Relaxed structures: Mo2Co

Films of Mo2Co with (101) faces were cut to different thicknesses. Each has the bulk's composition, and bare surfaces. The in-plane lattice was held at the bulk's, and all atoms relaxed.

The (101) surface of Mo2Co (I4/mcm), 3.7 Å film, relaxed in PBEsol (VASP):
6
Lattice="4.7804 0.0002 0 -1.1686 4.6354 0 0 0 15.532" pbc="T T F"
Co 3.106 1.48 6.844
Mo 1.75 3.598 6.755
Mo 0.655 0.587 7.246
Mo -0.55 3.055 8.286
Co 1.78 2.163 8.688
Mo 3.136 0.045 8.777

The (101) surface of Mo2Co (I4/mcm), 5.5 Å film, relaxed in PBEsol (VASP):
9
Lattice="4.7804 0.0002 0 -1.1686 4.6354 0 0 0 17.3738" pbc="T T F"
Mo 1.984 3.606 6.723
Co 2.956 1.361 6.837
Mo 0.62 0.566 7.269
Mo -0.526 2.931 8.313
Co 1.813 2.219 8.687
Mo 3.076 0.124 9.061
Mo 0.502 0.658 10.104
Co 0.702 3.117 10.536
Mo 3.116 2.723 10.651

The (101) surface of Mo2Co (I4/mcm), 7.4 Å film, relaxed in PBEsol (VASP):
12
Lattice="4.7804 0.0002 0 -1.1686 4.6354 0 0 0 19.2156" pbc="T T F"
Mo 1.77 3.532 6.723
Co 3.039 1.376 6.84
Mo 0.639 0.59 7.246
Mo -0.536 3.015 8.32
Co 1.848 2.248 8.697
Mo 3.113 0.144 9.026
Mo 0.603 0.685 10.19
Co 0.7 3.216 10.519
Mo 3.084 2.449 10.895
Mo 3.077 0.239 11.97
Co -0.491 4.089 12.375
Mo 0.778 1.932 12.493

The (101) surface of Mo2Co (I4/mcm), 9.2 Å film, relaxed in PBEsol (VASP):
15
Lattice="4.7804 0.0002 0 -1.1686 4.6354 0 0 0 21.0573" pbc="T T F"
Mo 1.878 3.584 6.737
Co 3.026 1.396 6.854
Mo 0.626 0.597 7.242
Mo -0.527 3.005 8.327
Co 1.842 2.238 8.696
Mo 3.08 0.117 9.041
Mo 0.575 0.687 10.18
Co 0.673 3.167 10.529
Mo 3.073 2.465 10.877
Mo 3.077 0.12 12.017
Co -0.513 4.073 12.361
Mo 0.811 1.963 12.73
Mo 2.973 2.493 13.815
Co 4.33 0.38 14.204
Mo 0.784 4.436 14.32
